Relaxed structures: CaLaYAg

Films of CaLaYAg with (110) faces were cut to different thicknesses. Each has the bulk's composition, and bare surfaces. Indices refer to the conventional cell of the ordered crystal (P4mm). The in-plane lattice was held at the bulk's, and all atoms relaxed.

CaLaYAg (P4mm), relaxed in r2SCAN+D3(BJ)-ATM:
{"group": "P4mm", "cell": {"a": 3.597, "c": 9.536}, "sites": [["Ag", "1b", 0.5, 0.5, 0.7909], ["Ca", "1a", 0, 0, 0.9951], ["La", "1b", 0.5, 0.5, 0.3262], ["Y", "1a", 0, 0, 0.6095]]}

The (110) surface of CaLaYAg (P4mm), 5.1 Å film, relaxed in r2SCAN:
8
Lattice="9.6424 0 0 0 5.1143 0 0 0 15.5571" pbc="T T F"
Ca 0 2.557 6.414
Y 3.792 2.557 6.535
Ag 1.985 0 6.783
La 6.548 0 6.85
La 6.548 2.557 8.707
Ag 1.985 2.557 8.774
Y 3.792 0 9.022
Ca 0 0 9.143

The (110) surface of CaLaYAg (P4mm), 5.1 Å film, relaxed in PBEsol:
8
Lattice="8.9843 0 0 0 5.1141 0 0 0 15.5571" pbc="T T F"
Ca 8.944 2.557 6.371
Y 3.557 2.557 6.516
Ag 1.828 0 6.779
La 6.14 0 6.862
La 6.14 2.557 8.695
Ag 1.828 2.557 8.778
Y 3.557 0 9.041
Ca 8.944 0 9.186

The (110) surface of CaLaYAg (P4mm), 5.1 Å film, relaxed in r2SCAN+D3(BJ)-ATM:
8
Lattice="9.5362 0 0 0 5.0864 0 0 0 15.5571" pbc="T T F"
Ca 9.526 2.543 6.398
Y 3.758 2.543 6.526
Ag 1.952 0 6.787
La 6.49 0 6.85
La 6.49 2.543 8.708
Ag 1.952 2.543 8.77
Y 3.758 0 9.031
Ca 9.526 0 9.159

The (110) surface of CaLaYAg (P4mm), 7.7 Å film, relaxed in r2SCAN:
12
Lattice="9.6424 0 0 0 5.1143 0 0 0 18.1142" pbc="T T F"
Ca 0.03 2.557 6.44
Ag 2.008 0 6.641
Y 3.722 2.557 6.612
La 6.578 0 6.896
Ca 0.112 0 9.057
Y 3.811 0 9.057
Ag 2.025 2.557 9.057
La 6.354 2.557 9.057
La 6.578 0 11.218
Ag 2.008 0 11.473
Y 3.722 2.557 11.503
Ca 0.03 2.557 11.674

The (110) surface of CaLaYAg (P4mm), 7.7 Å film, relaxed in PBEsol:
12
Lattice="8.9843 0 0 0 5.1141 0 0 0 18.1142" pbc="T T F"
Ca 8.955 2.557 6.422
Ag 1.877 0 6.601
Y 3.519 2.557 6.63
La 6.132 0 6.853
Ca 0.065 0 9.057
Y 3.575 0 9.057
Ag 1.847 2.557 9.057
La 5.971 2.557 9.057
La 6.132 0 11.262
Ag 1.877 0 11.513
Y 3.519 2.557 11.485
Ca 8.955 2.557 11.693

The (110) surface of CaLaYAg (P4mm), 7.7 Å film, relaxed in r2SCAN+D3(BJ)-ATM:
12
Lattice="9.5362 0 0 0 5.0864 0 0 0 18.1142" pbc="T T F"
Ca 0.017 2.543 6.426
Ag 1.978 0 6.641
Y 3.689 2.543 6.606
La 6.512 0 6.889
Ca 0.102 0 9.057
Y 3.774 0 9.057
Ag 1.989 2.543 9.057
La 6.314 2.543 9.057
La 6.512 0 11.225
Ag 1.978 0 11.473
Y 3.689 2.543 11.509
Ca 0.017 2.543 11.688

The (110) surface of CaLaYAg (P4mm), 10.2 Å film, relaxed in r2SCAN:
16
Lattice="9.6424 0 0 0 5.1143 0 0 0 20.6713" pbc="T T F"
Ca 0.027 2.557 6.405
Y 3.758 2.557 6.616
Ag 2.019 0 6.688
La 6.564 0 6.89
La 6.479 2.557 8.889
Ag 1.991 2.557 8.975
Ca 0.06 0 9.059
Y 3.753 0 9.107
Ca 0.06 2.557 11.613
Y 3.753 2.557 11.564
Ag 1.991 0 11.696
La 6.479 0 11.782
La 6.564 2.557 13.781
Ag 2.019 2.557 13.983
Y 3.758 0 14.056
Ca 0.027 0 14.267

The (110) surface of CaLaYAg (P4mm), 10.2 Å film, relaxed in PBEsol:
16
Lattice="8.9843 0 0 0 5.1141 0 0 0 20.6713" pbc="T T F"
Ca 8.95 2.557 6.397
Y 3.542 2.557 6.624
Ag 1.902 0 6.665
La 6.108 0 6.808
La 6.06 2.557 8.942
Ag 1.832 2.557 8.986
Y 3.562 0 9.12
Ca 8.983 0 9.054
Y 3.562 2.557 11.551
Ca 8.983 2.557 11.618
Ag 1.832 0 11.685
La 6.06 0 11.73
La 6.108 2.557 13.864
Y 3.542 0 14.048
Ag 1.902 2.557 14.006
Ca 8.95 0 14.275

The (110) surface of CaLaYAg (P4mm), 10.2 Å film, relaxed in r2SCAN+D3(BJ)-ATM:
16
Lattice="9.5362 0 0 0 5.0864 0 0 0 20.6713" pbc="T T F"
Ca 0.015 2.543 6.399
Y 3.724 2.543 6.612
Ag 1.987 0 6.696
La 6.5 0 6.888
La 6.425 2.543 8.885
Ag 1.959 2.543 8.975
Ca 0.049 0 9.065
Y 3.721 0 9.112
Ca 0.049 2.543 11.606
Y 3.721 2.543 11.559
Ag 1.959 0 11.696
La 6.425 0 11.786
La 6.5 2.543 13.784
Ag 1.987 2.543 13.975
Y 3.724 0 14.059
Ca 0.015 0 14.272

The (110) surface of CaLaYAg (P4mm), 12.8 Å film, relaxed in r2SCAN:
20
Lattice="9.6424 0 0 0 5.1143 0 0 0 23.2285" pbc="T T F"
Ca 0.03 2.557 6.415
Y 3.749 2.557 6.625
Ag 2.039 0 6.691
La 6.545 0 6.886
La 6.482 2.557 8.942
Ag 1.995 2.557 9.012
Ca 0.066 0 9.056
Y 3.792 0 9.127
Ag 1.999 0 11.614
La 6.462 0 11.614
Ca 0.047 2.557 11.614
Y 3.726 2.557 11.614
Y 3.792 0 14.102
Ca 0.066 0 14.173
Ag 1.995 2.557 14.216
La 6.482 2.557 14.286
La 6.545 0 16.342
Ag 2.039 0 16.538
Y 3.749 2.557 16.603
Ca 0.03 2.557 16.814

The (110) surface of CaLaYAg (P4mm), 12.8 Å film, relaxed in PBEsol:
20
Lattice="8.9843 0 0 0 5.1141 0 0 0 23.2285" pbc="T T F"
Ca 8.957 2.557 6.406
Ag 1.904 0 6.648
Y 3.53 2.557 6.623
La 6.103 0 6.804
La 6.022 2.557 8.948
Ca 0.01 0 9.047
Ag 1.858 2.557 9.033
Y 3.571 0 9.123
Ag 1.841 0 11.614
La 6.089 0 11.614
Y 3.557 2.557 11.614
Ca 8.979 2.557 11.614
Y 3.571 0 14.106
Ca 0.01 0 14.181
Ag 1.858 2.557 14.196
La 6.022 2.557 14.281
La 6.103 0 16.425
Ag 1.904 0 16.58
Y 3.53 2.557 16.605
Ca 8.957 2.557 16.822

The (110) surface of CaLaYAg (P4mm), 12.8 Å film, relaxed in r2SCAN+D3(BJ)-ATM:
20
Lattice="9.5362 0 0 0 5.0864 0 0 0 23.2285" pbc="T T F"
Ca 0.018 2.543 6.417
Y 3.717 2.543 6.627
Ag 2.006 0 6.704
La 6.484 0 6.89
Ag 1.963 2.543 9.019
La 6.423 2.543 8.952
Ca 0.054 0 9.068
Y 3.76 0 9.137
Ag 1.966 0 11.614
La 6.4 0 11.614
Ca 0.037 2.543 11.614
Y 3.697 2.543 11.614
Y 3.76 0 14.091
Ca 0.054 0 14.16
Ag 1.963 2.543 14.21
La 6.423 2.543 14.277
La 6.484 0 16.338
Ag 2.006 0 16.524
Y 3.717 2.543 16.601
Ca 0.018 2.543 16.811
